Crystal record: InBi3Sb4O12 (P1)

This crystal was built from Bi2O3 (Pccn) by replacing 50% of the Bi by Sb in an ordered pattern, then replacing 25% of the Bi by In in an ordered pattern.

Method
The geometry is from r2SCAN (our DFT code, 500 eV cutoff). Single-point runs followed with the hybrid HSE06 (VASP).

Computing times, on virtual CPUs of a shared AMD EPYC server
Method | k-points | One run
r2SCAN (our DFT code) | 5×2×4 | 2.6 min on 1 CPU
r2SCAN+D4 (our DFT code) | 5×2×4 | 89 s on 1 CPU
HSE06 (VASP) | 3×1×2 | not given
One run is the wall time to compute the 20-atom cell from scratch, at fixed geometry with those k-points, plus any analysis of its bands, orbitals and charges, which differs between methods.

Spin-orbit coupling is left out of the properties listed below, though the crystal holds Bi and Sb.

Structure
The crystal is triclinic (P1). Its primitive cell in extended XYZ format, in Å:
20
Lattice="-0.0594 -5.0825 0.1646 -0.1697 0.3872 -12.2063 5.6066 0.0589 0.0764" pbc="T T T"
O 2.659 -3.597 -9.095
O 2.667 -1.512 -3.377
O 5.406 -1.808 -2.725
O -0.148 -3.656 -8.788
O 4.608 -2.757 -6.46
O 0.789 -1.243 -5.525
O 4.566 -3.923 -11.353
O 0.853 -0.792 -0.736
O 3.62 0 -5.223
O 1.787 -3.787 -6.497
O 3.58 -1.736 -0.531
O 1.769 -2.922 -11.409
Sb 0.807 -2.399 -7.471
Sb 4.662 -0.387 -1.45
Sb 1.812 0.022 -4.463
Sb 3.519 -2.461 -10.542
In 4.512 -1.804 -4.576
Bi 0.849 -4.605 -10.48
Bi 3.67 -4.492 -7.365
Bi 1.79 -2.504 -1.589

Properties
Band gap (eV): r2SCAN gives 2.84, HSE06 gives 3.46
Formation energy (eV/atom): r2SCAN gives −1.378
Volume per atom (Å³): r2SCAN gives 17.37
Mean static permittivity: r2SCAN gives 23.8

In r2SCAN the valence edge is mainly O p; the conduction edge is mainly Bi p and Sb p. The machine-learned potential SevenNet-l3i5 disagrees on the volume per atom, giving 19.81 Å³.

Stability
At 0 K, r2SCAN finds no imaginary vibration at the zone centre.